Relaxed structures: CoFe

In CoFe at 6 GPa, every Fe atom was replaced by Al, Ti or Pt. Each began in the structure of CoFe, and the atoms and the lattice relaxed at 6 GPa within its symmetry.

CoFe (Pm-3m), at 6 GPa, spin-polarized, relaxed in PBEsol (Quantum ESPRESSO):
{"group": "Pm-3m", "cell": {"a": 2.775}, "sites": [["Co", "1b", 0.5, 0.5, 0.5], ["Fe", "1a", 0, 0, 0]]}

CoTi (Pm-3m), at 6 GPa, relaxed in PBEsol (Quantum ESPRESSO):
{"group": "Pm-3m", "cell": {"a": 2.903}, "sites": [["Co", "1b", 0.5, 0.5, 0.5], ["Ti", "1a", 0, 0, 0]]}

CoPt (Pm-3m), at 6 GPa, spin-polarized, relaxed in PBEsol (Quantum ESPRESSO):
{"group": "Pm-3m", "cell": {"a": 2.945}, "sites": [["Co", "1b", 0.5, 0.5, 0.5], ["Pt", "1a", 0, 0, 0]]}
